Relaxed structures: Ti4Fe

Hydrostatic pressure was applied to Ti4Fe. The atoms and the lattice relaxed at each pressure.

Ti4Fe (I4/m), relaxed in rev-vdW-DF2 (VASP):
{"group": "I4/m", "cell": {"a": 7.1, "c": 2.984}, "sites": [["Fe", "2a", 0, 0, 0], ["Ti", "8h", 0.0865, 0.7229, 0.5]]}

Ti4Fe (I4/m), relaxed in r2SCAN-L (VASP):
{"group": "I4/m", "cell": {"a": 7.151, "c": 3.001}, "sites": [["Fe", "2a", 0, 0, 0], ["Ti", "8h", 0.0864, 0.7239, 0.5]]}

Ti4Fe (I4/m), relaxed in HSE06 (our DFT code):
{"group": "I4/m", "cell": {"a": 7.156, "c": 2.985}, "sites": [["Fe", "2a", 0, 0, 0], ["Ti", "8h", 0.0862, 0.7263, 0.5]]}

Ti4Fe (I4/m), relaxed in AM05 (SIESTA):
{"group": "I4/m", "cell": {"a": 7.061, "c": 2.984}, "sites": [["Fe", "2a", 0, 0, 0], ["Ti", "8h", 0.0871, 0.7228, 0.5]]}

Ti4Fe (I4/m), at 3 GPa, relaxed in r2SCAN (our DFT code):
{"group": "I4/m", "cell": {"a": 7.095, "c": 2.981}, "sites": [["Fe", "2a", 0, 0, 0], ["Ti", "8h", 0.0865, 0.7239, 0.5]]}

Ti4Fe (I4/m), at 3 GPa, relaxed in PBEsol (our DFT code):
{"group": "I4/m", "cell": {"a": 7.015, "c": 2.953}, "sites": [["Fe", "2a", 0, 0, 0], ["Ti", "8h", 0.0869, 0.7223, 0.5]]}

Ti4Fe (I4/m), at 3 GPa, relaxed in r2SCAN-L (VASP):
{"group": "I4/m", "cell": {"a": 7.098, "c": 2.981}, "sites": [["Fe", "2a", 0, 0, 0], ["Ti", "8h", 0.0865, 0.7232, 0.5]]}

Ti4Fe (I4/m), at 3 GPa, relaxed in HSE06 (our DFT code):
{"group": "I4/m", "cell": {"a": 7.108, "c": 2.966}, "sites": [["Fe", "2a", 0, 0, 0], ["Ti", "8h", 0.0862, 0.7257, 0.5]]}

Ti4Fe (I4/m), at 6 GPa, relaxed in r2SCAN (our DFT code):
{"group": "I4/m", "cell": {"a": 7.046, "c": 2.963}, "sites": [["Fe", "2a", 0, 0, 0], ["Ti", "8h", 0.0866, 0.7232, 0.5]]}

Ti4Fe (I4/m), at 6 GPa, relaxed in r2SCAN-L (VASP):
{"group": "I4/m", "cell": {"a": 7.05, "c": 2.963}, "sites": [["Fe", "2a", 0, 0, 0], ["Ti", "8h", 0.0865, 0.7226, 0.5]]}

Ti4Fe (I4/m), at 6 GPa, relaxed in HSE06 (our DFT code):
{"group": "I4/m", "cell": {"a": 7.063, "c": 2.949}, "sites": [["Fe", "2a", 0, 0, 0], ["Ti", "8h", 0.0863, 0.7252, 0.5]]}

Ti4Fe (I4/m), at 12 GPa, relaxed in r2SCAN (our DFT code):
{"group": "I4/m", "cell": {"a": 6.958, "c": 2.931}, "sites": [["Fe", "2a", 0, 0, 0], ["Ti", "8h", 0.0869, 0.7221, 0.5]]}

Ti4Fe (I4/m), at 12 GPa, relaxed in PBEsol (our DFT code):
{"group": "I4/m", "cell": {"a": 6.886, "c": 2.901}, "sites": [["Fe", "2a", 0, 0, 0], ["Ti", "8h", 0.0875, 0.7204, 0.5]]}

Ti4Fe (I4/m), at 12 GPa, relaxed in rev-vdW-DF2 (VASP):
{"group": "I4/m", "cell": {"a": 6.916, "c": 2.913}, "sites": [["Fe", "2a", 0, 0, 0], ["Ti", "8h", 0.0872, 0.7203, 0.5]]}

Ti4Fe (I4/m), at 12 GPa, relaxed in r2SCAN-L (VASP):
{"group": "I4/m", "cell": {"a": 6.962, "c": 2.93}, "sites": [["Fe", "2a", 0, 0, 0], ["Ti", "8h", 0.0867, 0.7215, 0.5]]}

Ti4Fe (I4/m), at 12 GPa, relaxed in HSE06 (our DFT code):
{"group": "I4/m", "cell": {"a": 6.979, "c": 2.918}, "sites": [["Fe", "2a", 0, 0, 0], ["Ti", "8h", 0.0864, 0.7243, 0.5]]}

Ti4Fe (I4/m), at 12 GPa, relaxed in AM05 (SIESTA):
{"group": "I4/m", "cell": {"a": 6.886, "c": 2.913}, "sites": [["Fe", "2a", 0, 0, 0], ["Ti", "8h", 0.0878, 0.7203, 0.5]]}
